Relaxed structures: Sr2CoH6

In Sr2CoH6, one Sr atom in 8 was replaced by In, Sb or Bi. All runs used one cell of 36 atoms, in which the atoms and the lattice relaxed.

In substituting for Sr in Sr2CoH6 (Fm-3m), 1 in 8, relaxed in PBE (VASP):
{"group": "P-43m", "cell": {"a": 7.474}, "sites": [["Co", "4e", 0.2428, 0.2428, 0.2428], ["H", "12i", 0.0298, 0.2451, 0.2451], ["H", "12i", 0.2397, 0.2397, 0.4554], ["In", "1b", 0.5, 0.5, 0.5], ["Sr", "1a", 0, 0, 0], ["Sr", "3c", 0, 0.5, 0.5], ["Sr", "3d", 0, 0, 0.5]]}

Sb substituting for Sr in Sr2CoH6 (Fm-3m), 1 in 8, relaxed in PBE (VASP):
36
Lattice="-7.5303 -0.001 -0.0019 0.0019 -0.0012 7.5299 0.001 7.5304 -0.0012" pbc="T T T"
Co -7.459 0.125 0.13
H -5.875 0.087 0.092
H -1.526 0.095 0.1
H -7.504 1.711 0.082
H -3.859 2.103 0.092
H -5.483 3.732 0.082
Co -3.898 3.686 0.13
H -2.341 3.675 0.097
H -3.867 5.284 0.099
H -7.447 6.099 0.095
H -7.504 0.077 1.715
H -3.85 3.732 1.716
Sr -1.92 5.679 1.763
Sr -5.685 1.913 1.917
Sr -1.916 1.885 1.889
Sr -5.657 5.674 1.888
H -3.86 0.087 2.107
H -7.525 3.752 2.069
H -5.483 0.077 3.736
Co -3.897 0.125 3.69
H -2.34 0.092 3.679
H -3.849 1.711 3.736
Co -7.457 3.683 3.689
H -1.49 3.671 3.679
H -7.444 5.247 3.677
H -3.863 6.098 3.678
H -7.524 2.063 3.756
H -5.836 3.752 3.756
Sb -1.456 5.218 5.222
H -3.866 0.094 5.288
H -7.443 3.668 5.252
Sr -1.919 1.756 5.683
Sr -5.655 1.884 5.678
Sr -5.527 5.677 5.682
H -7.445 0.091 6.103
H -3.862 3.674 6.103

Bi substituting for Sr in Sr2CoH6 (Fm-3m), 1 in 8, relaxed in PBE (VASP):
{"group": "R3m", "cell": {"a": 10.408, "c": 13.346}, "sites": [["Bi", "3a", 0, 0, 0.7106], ["Co", "3a", 0, 0, 0.0188], ["Co", "9b", 0.0003, 0.5002, 0.997], ["H", "9b", 0.0713, 0.1426, 0.9492], ["H", "9b", 0.0968, 0.1935, 0.4053], ["H", "9b", 0.1463, 0.0731, 0.0848], ["H", "9b", 0.2043, 0.1022, 0.5868], ["H", "18c", 0.0188, 0.2576, 0.2625], ["H", "18c", 0.0923, 0.4056, 0.3974], ["Sr", "3a", 0, 0, 0.2529], ["Sr", "9b", 0.0013, 0.5007, 0.7526], ["Sr", "9b", 0.1778, 0.3556, 0.5749]]}
